Relaxed structures: Ir5AuZn6

One point defect at a time was put into Ir5AuZn6: Ir vacancy (site 1 of 3); Au-on-Ir antisite (site 1 of 3); Au-on-Ir antisite (site 3 of 3). The perfect cell has 24 atoms. Its lattice was held, and the atoms relaxed.

Ir5AuZn6 (Immm), relaxed in r2SCAN:
{"group": "Immm", "cell": {"a": 4.258, "b": 6.084, "c": 12.762}, "sites": [["Au", "2d", 0, 0.5, 0], ["Ir", "2a", 0, 0, 0], ["Ir", "4i", 0, 0, 0.3368], ["Ir", "4j", 0, 0.5, 0.3325], ["Zn", "4h", 0, 0.2605, 0.5], ["Zn", "8l", 0, 0.2446, 0.1699]]}

Ir5AuZn6 (Immm), relaxed in PBEsol:
{"group": "Immm", "cell": {"a": 4.239, "b": 6.063, "c": 12.71}, "sites": [["Au", "2d", 0, 0.5, 0], ["Ir", "2a", 0, 0, 0], ["Ir", "4i", 0, 0, 0.3366], ["Ir", "4j", 0, 0.5, 0.3326], ["Zn", "4h", 0, 0.2595, 0.5], ["Zn", "8l", 0, 0.2451, 0.1696]]}

A neutral Ir vacancy (site 1 of 3) in Ir5AuZn6 (Immm), 24-atom cell, relaxed in r2SCAN:
{"group": "C2/m", "cell": {"a": 7.426, "b": 12.762, "c": 7.426, "beta": 110.03}, "sites": [["Au", "4i", 0.2487, 0.5, 0.2522], ["Ir", "2d", 0, 0.5, 0.5], ["Ir", "4g", 0, 0.3382, 0], ["Ir", "4h", 0, 0.1572, 0.5], ["Ir", "8j", 0.2473, 0.3301, 0.7489], ["Zn", "4i", 0.1266, 0, 0.3501], ["Zn", "4i", 0.1447, 0.5, 0.8748], ["Zn", "8j", 0.1185, 0.1661, 0.8815], ["Zn", "8j", 0.1218, 0.3299, 0.3787]]}

A neutral Ir vacancy (site 1 of 3) in Ir5AuZn6 (Immm), 24-atom cell, relaxed in PBEsol:
{"group": "C2/m", "cell": {"a": 7.398, "b": 12.71, "c": 7.398, "beta": 110.07}, "sites": [["Au", "4i", 0.247, 0.5, 0.2542], ["Ir", "2d", 0, 0.5, 0.5], ["Ir", "4g", 0, 0.3376, 0], ["Ir", "4h", 0, 0.1572, 0.5], ["Ir", "8j", 0.2461, 0.3293, 0.7489], ["Zn", "4i", 0.1254, 0, 0.3476], ["Zn", "4i", 0.146, 0.5, 0.8765], ["Zn", "8j", 0.1178, 0.1646, 0.8816], ["Zn", "8j", 0.1222, 0.33, 0.3788]]}

A neutral Au-on-Ir antisite (site 1 of 3) in Ir5AuZn6 (Immm), 24-atom cell, relaxed in r2SCAN:
{"group": "C2/m", "cell": {"a": 7.426, "b": 12.762, "c": 7.426, "beta": 110.03}, "sites": [["Au", "2a", 0, 0, 0], ["Au", "4i", 0.2477, 0, 0.7524], ["Ir", "2d", 0, 0.5, 0.5], ["Ir", "4g", 0, 0.3382, 0], ["Ir", "4h", 0, 0.1634, 0.5], ["Ir", "8j", 0.247, 0.165, 0.2498], ["Zn", "4i", 0.1228, 0.5, 0.866], ["Zn", "4i", 0.1326, 0, 0.3788], ["Zn", "8j", 0.1219, 0.3304, 0.3772], ["Zn", "8j", 0.1253, 0.1742, 0.8757]]}

A neutral Au-on-Ir antisite (site 1 of 3) in Ir5AuZn6 (Immm), 24-atom cell, relaxed in PBEsol:
{"group": "C2/m", "cell": {"a": 7.398, "b": 12.71, "c": 7.398, "beta": 110.07}, "sites": [["Au", "2a", 0, 0, 0], ["Au", "4i", 0.248, 0, 0.7521], ["Ir", "2d", 0, 0.5, 0.5], ["Ir", "4g", 0, 0.3378, 0], ["Ir", "4h", 0, 0.1636, 0.5], ["Ir", "8j", 0.2473, 0.1651, 0.25], ["Zn", "4i", 0.1231, 0.5, 0.8668], ["Zn", "4i", 0.1318, 0, 0.3783], ["Zn", "8j", 0.1221, 0.3306, 0.3769], ["Zn", "8j", 0.1253, 0.1735, 0.8757]]}

A neutral Au-on-Ir antisite (site 3 of 3) in Ir5AuZn6 (Immm), 24-atom cell, relaxed in r2SCAN:
24
Lattice="2.1288 -3.0419 -6.3812 -2.1288 3.0419 -6.3812 4.2576 6.0837 0" pbc="T T T"
Ir 2.127 3 -10.682
Zn -0.047 1.51 -10.592
Zn 4.21 4.557 -10.586
Zn 2.125 4.531 -8.554
Zn 2.125 1.578 -8.502
Ir 0 3.042 -8.524
Ir 4.258 3.042 -8.5
Ir 4.266 6.067 -8.483
Au 2.129 0 -6.375
Zn 0.008 1.559 -6.439
Zn 4.249 1.574 -6.376
Ir 2.126 3.066 -6.36
Zn -0.008 4.525 -6.439
Zn 4.266 4.51 -6.376
Au 2.129 6.084 -6.383
Ir 2.132 9.101 -6.36
Ir 0.001 0.042 -4.301
Au 0 3.042 -4.254
Ir 4.258 3.042 -4.252
Zn 2.176 1.532 -4.211
Zn 2.177 4.569 -4.205
Zn 4.262 4.594 -2.172
Zn 0.004 1.464 -2.121
Ir 2.12 3.059 -2.102

A neutral Au-on-Ir antisite (site 3 of 3) in Ir5AuZn6 (Immm), 24-atom cell, relaxed in PBEsol:
24
Lattice="2.1197 -3.0313 -6.3552 -2.1197 3.0313 -6.3552 4.2393 6.0627 0" pbc="T T T"
Zn -0.043 1.505 -10.553
Ir 2.118 2.991 -10.636
Zn 4.195 4.54 -10.547
Zn 2.116 1.568 -8.467
Ir 0 3.031 -8.489
Ir 4.239 3.031 -8.465
Zn 2.116 4.518 -8.516
Ir 4.247 6.046 -8.45
Zn 0.008 1.551 -6.409
Zn -0.008 4.511 -6.409
Au 2.12 6.063 -6.358
Au 2.12 0 -6.349
Zn 4.231 1.563 -6.35
Ir 2.118 3.055 -6.335
Zn 4.247 4.5 -6.35
Ir 2.122 9.07 -6.335
Ir 0.002 0.041 -4.281
Zn 2.163 1.526 -4.198
Au 0 3.031 -4.236
Ir 4.239 3.031 -4.234
Zn 2.164 4.554 -4.192
Zn 4.243 4.576 -2.16
Zn 0.004 1.463 -2.112
Ir 2.112 3.048 -2.095
